Monoclinic VMo2PtSe8 from first principles

This crystal was built from TaMo2PtSe8 (P2/m; itself made from PtSe2 by substitution) by replacing Ta by V.

r2SCAN+rVV10: meta-GGA DFT (VASP), gave the structure
rev-vdW-DF2: plane-wave DFT (VASP), relaxed for itself
SOGGA: plane-wave DFT (VASP), at the r2SCAN+rVV10 geometry

Computing times, on virtual CPUs of a shared Intel Xeon server
Method | k-points | One run
r2SCAN+rVV10 (VASP) | 6×10×3 | 14 min on 16 CPUs
rev-vdW-DF2 (VASP) | 6×10×3 | 5.5 min on 16 CPUs
SOGGA (VASP) | 6×10×3 | 9.3 min on 6 CPUs
One run is the wall time to compute the 12-atom cell from scratch, at fixed geometry with those k-points, plus any analysis of its bands, orbitals and charges, which differs between methods.

A machine-learned potential finds that this structure, once disturbed, distorts and gains at least 86 meV per atom. r2SCAN+rVV10 tends to overstate a metal's moments. SOGGA is a GGA for solids, which keeps the gradient expansion to second order. The density of states is a broadened average over interpolated bands, and can be 20% or more from the value at the Fermi level itself. The spins were started parallel, and another order may lie lower.

The crystal is monoclinic (P2/m). Its primitive cell in extended XYZ format, in Å:
12
Lattice="5.995 0 0.0055 0 3.4512 0 0.038 0 12.2301" pbc="T T T"
Se 1.011 1.726 4.607
Se 1.993 0 1.607
Se 1.04 1.726 10.616
Se 2.03 0 7.623
Se 4.003 0 4.613
Se 4.993 1.726 1.62
Se 4.04 0 10.629
Se 5.022 1.726 7.628
Mo 0 0 0
Mo 2.998 1.726 0.003
V 0.019 0 6.115
Pt 3.017 1.726 6.118

Formation energy (eV/atom): r2SCAN+rVV10 gives −0.514, rev-vdW-DF2 gives −0.423
Spin moment per atom (μB): r2SCAN+rVV10 gives 0.11, rev-vdW-DF2 gives 0.10, SOGGA gives 0.10
Volume per atom (Å³): r2SCAN+rVV10 gives 21.09, rev-vdW-DF2 gives 20.72
Density of states within 0.4 eV of E_F (states/eV per atom): r2SCAN+rVV10 gives 0.48, rev-vdW-DF2 gives 0.59, SOGGA gives 0.58

It has no band gap in r2SCAN+rVV10, and the states at the Fermi level are mainly Se p, Mo d and V d.